Relaxed structures: YNbMo4

One point defect at a time was put into YNbMo4: Nb-on-Y antisite; Y-on-Nb antisite; Mo vacancy. The perfect cell has 24 atoms. Its lattice was held, and the atoms relaxed.

YNbMo4 (F-43m), relaxed in PBEsol (Quantum ESPRESSO):
{"group": "F-43m", "cell": {"a": 7.537}, "sites": [["Mo", "16e", 0.1253, 0.1253, 0.6253], ["Nb", "4a", 0, 0, 0], ["Y", "4c", 0.25, 0.25, 0.25]]}

A neutral Nb-on-Y antisite in YNbMo4 (F-43m), 24-atom cell, relaxed in PBEsol (Quantum ESPRESSO):
{"group": "P-43m", "cell": {"a": 7.537}, "sites": [["Mo", "4e", 0.126, 0.126, 0.874], ["Mo", "12i", 0.1275, 0.3773, 0.6227], ["Nb", "1b", 0.5, 0.5, 0.5], ["Nb", "4e", 0.2524, 0.2524, 0.2524], ["Y", "3d", 0, 0, 0.5]]}

A neutral Y-on-Nb antisite in YNbMo4 (F-43m), 24-atom cell, relaxed in PBEsol (Quantum ESPRESSO):
{"group": "P-43m", "cell": {"a": 7.537}, "sites": [["Mo", "4e", 0.3766, 0.3766, 0.6234], ["Mo", "12i", 0.1281, 0.1281, 0.6208], ["Nb", "3c", 0, 0.5, 0.5], ["Y", "1a", 0, 0, 0], ["Y", "4e", 0.2502, 0.2502, 0.2502]]}

A neutral Mo vacancy in YNbMo4 (F-43m), 24-atom cell, relaxed in PBEsol (Quantum ESPRESSO):
{"group": "R3m", "cell": {"a": 10.66, "c": 13.055}, "sites": [["Mo", "9b", 0.0814, 0.1627, 0.5383], ["Mo", "9b", 0.1594, 0.0797, 0.2113], ["Mo", "9b", 0.1676, 0.3353, 0.7089], ["Mo", "18c", 0.0007, 0.2526, 0.8758], ["Nb", "3a", 0, 0, 0.005], ["Nb", "9b", 0.1751, 0.3502, 0.3308], ["Y", "3a", 0, 0, 0.7523], ["Y", "9b", 0.1689, 0.3378, 0.0819]]}
